Monoclinic Cu3SbSe4 from first principles

This crystal was derived from Cu3SbSe4 (I-42m) by rearranging the Cu and Sb atoms into a pattern of space group Pc.

The geometry is from r2SCAN (VASP, 500 eV cutoff) under symmetry constraints. Single-point runs followed with the hybrid HSE06 (VASP). Values from PBEsol (VASP) and the machine-learned potential PET-OMat-S follow a separate relaxation.

Computing times, on virtual CPUs of a shared AMD EPYC server
Method | k-points | One run
r2SCAN (VASP) | 5×5×4 | not given
r2SCAN (GPAW) | 5×5×4 | 12 min on 8 CPUs
PBEsol (VASP) | 5×5×4 | not given
SCAN+rVV10 (VASP) | 5×5×4 | not given
HSE06 (VASP) | 6×6×4 | not given
PET-OMat-S | n/a | under 1 s on 1 CPU
One run is the wall time to compute the 16-atom cell from scratch, at fixed geometry with those k-points, plus any analysis of its bands, orbitals and charges, which differs between methods. HSE06 (VASP) takes its exact exchange from every second k-point along each axis.

HSE06 tends to make a metal's bands too wide and its moments too large, so a GGA is often nearer to measurement. The density of states is a broadened average over interpolated bands, and can be 20% or more from the value at the Fermi level itself.

The crystal is monoclinic (Pc). Its primitive cell in fractional coordinates:
a, b, c = 6.786, 6.937, 8.269 Å; α, β, γ = 90°, 90°, 110.06°
Cu 0.9975 0.9842 0.9966
Cu 0.5075 0.5253 0.5067
Cu 0.0075 0.5253 0.2433
Cu 0.4975 0.9842 0.7534
Cu 0.0118 0.504 0.7669
Cu 0.5118 0.504 0.9831
Sb 0.4694 0.9875 0.24
Sb 0.9694 0.9875 0.51
Se 0.3828 0.6243 0.7521
Se 0.879 0.1548 0.2046
Se 0.8828 0.6243 0.9979
Se 0.379 0.1548 0.5454
Se 0.3836 0.5872 0.2406
Se 0.8684 0.1327 0.7777
Se 0.3684 0.1327 0.9723
Se 0.8836 0.5872 0.5094

At 0 K, PET-OMat-S finds it unstable against strain. In r2SCAN another ordering, of space group Fmm2, lies 61 meV/atom lower.

Method | Formation energy (eV/atom) | Volume per atom (Å³) | Density of states within 0.4 eV of E_F (states/eV per atom)
r2SCAN | −0.180 | 22.85 | 0.52
HSE06 | n/a | n/a | 0.39
PBEsol | −0.111 | 22.25 | 0.51
PET-OMat-S | −0.133 | 23.35 | n/a

It has no band gap in r2SCAN, and the states at the Fermi level are mainly Se p and Cu d. It has none in HSE06 either.

A sample of this composition has been made, with a cell that fits I-42m (quoted by Hong and Kim, 2024).